Computed properties of La3CoAl3Si2 (P-62m)

This crystal was derived from La3PdAl3Si2 (P-62m) by replacing Pd by Co.

Structure relaxed by r2SCAN in our DFT code. Relaxed separately: the hybrid HSE06 (our DFT code) and PBEsol (our DFT code).

Computing times, on virtual CPUs of a shared AMD EPYC server
Method | k-points | One run
r2SCAN (our DFT code) | 5×5×7 | 43 s on 1 CPU
PBEsol (our DFT code) | 5×5×7 | 25 s on 1 CPU
MS1 (VASP) | 5×5×7 | not given
LAK (VASP) | 5×5×7 | not given
HSE03 (our DFT code) | 5×5×7 | 66 s on 4 CPUs
HSE06 (our DFT code) | 5×5×7 | 65 s on 4 CPUs
PBEsol+DMFT (w2dynamics) | 8×6×6 | not given
One run is the wall time to compute the 9-atom cell from scratch, at fixed geometry with those k-points, plus any analysis of its bands, orbitals and charges, which differs between methods. DMFT's k-points and times are for primitive cells, which can have fewer atoms, and one run covers its bands and all the iterations of its loop.

The properties listed below are for a state with no moment on Co. The resistivity is only the part that phonons cause in a perfect, ordered crystal, by the Boltzmann equation with harmonic phonons and no thermal expansion. In tests, half of 74 compounds measured 1.1 to 2 times r2SCAN's value, or 1.2 to 2.1 times PBEsol's, in part from their defects. A quarter measured more, carbides often several times as much, and a few about a third less than was computed. The mean over directions is the inverse of the mean conductivity, and is near a polycrystal's value. HSE06 tends to make a metal's bands too wide and its moments too large, so a GGA is often nearer to measurement.

The crystal is hexagonal (P-62m). Its primitive cell in extended XYZ format, in Å:
9
Lattice="7.1758 0 0 -3.5879 6.2144 0 0 0 4.3707" pbc="T T T"
Al 5.585 0 2.185
Al 0.795 1.377 2.185
Al -2.793 4.837 2.185
Si 0 4.143 2.185
Si 3.588 2.071 2.185
Co 0 0 0
La 2.88 0 0
La 2.148 3.72 0
La -1.44 2.494 0

Method | Formation energy (eV/atom) | Volume per atom (Å³) | Resistivity from phonons at 300 K (mean over directions), in μΩ cm | Bulk modulus (GPa)
r2SCAN | −0.585 | 21.66 | 66 | n/a
HSE06 | −0.593 | 21.44 | n/a | n/a
PBEsol | −0.598 | 20.83 | 56 | 82

It has no band gap in r2SCAN, and the states at the Fermi level are mainly La d and Co d. It has none in HSE03 or HSE06 either. Dynamical mean-field theory (PBEsol+DMFT in w2dynamics; U = 7.3 eV and J = 0.88 eV on Co d; no 4f states) describes the paramagnet at 600 K. Such results depend on U and J. The paramagnet is a Fermi liquid. It has a mass enhancement of 1.1 and no large unscreened d moment.

At 0 K, r2SCAN finds no imaginary vibration in a supercell of 108 atoms.